Computed properties of Ti2CoRhCu2 (Amm2)

Ti2CoRhCu2 was modelled from TiCoCu (Cmcm) by making a 1 + 1 superlattice of Co and Rh (001) planes (on the ordered crystal's own axes).

r2SCAN: meta-GGA DFT (VASP), gave the structure
PBEsol: plane-wave DFT (GPAW), relaxed for itself
SevenNet-0: machine-learned potential, relaxed for itself
vdW-DF2: plane-wave DFT (VASP), at the r2SCAN geometry

Computing times, on virtual CPUs of a shared Intel Xeon server
Method | k-points | One run
r2SCAN (VASP) | 12×9×12 | not given
r2SCAN (GPAW) | 12×9×12 | 17 min on 8 CPUs
PBEsol (GPAW) | 12×9×12 | 3.2 min on 8 CPUs
vdW-DF2 (VASP) | 12×9×12 | not given
SevenNet-0 | n/a | under 1 s on 1 CPU
One run is the wall time to compute the 6-atom cell from scratch, at fixed geometry with those k-points, plus any analysis of its bands, orbitals and charges, which differs between methods.

The properties listed below are for a state with no moment on Co. vdW-DF2 is the second nonlocal van der Waals functional, made for molecules. The density of states is a broadened average over interpolated bands, and can be 20% or more from the value at the Fermi level itself. The k-mesh alone can make changes of about 3% in the density of states, so its trend here is hardly resolved.

The crystal is orthorhombic (Amm2). Its primitive cell in POSCAR format:
Ti2CoRhCu2
1.0
-0.7441 3.0741 0
0 0 3.9485
5.7526 3.0195 0
Ti Rh Co Cu
2 1 1 2
Direct
0.9068 0.75 0.1865
0.0887 0.25 0.8227
0.5769 0.75 0.8463
0.4231 0.25 0.1538
0.2472 0.75 0.5057
0.7575 0.25 0.485

At 0 K, SevenNet-0 finds no imaginary vibration in a supercell of 24 atoms.

Property | r2SCAN | PBEsol | SevenNet-0 | vdW-DF2
Formation energy (eV/atom) | −0.349 | −0.372 | −0.414 | n/a
Volume per atom (Å³) | 13.12 | 12.92 | 13.44 | n/a
Bulk modulus (GPa) | n/a | n/a | 163 | n/a
Density of states within 0.4 eV of E_F (states/eV per atom) | 0.46 | 0.51 | n/a | 0.57

It has no band gap in r2SCAN.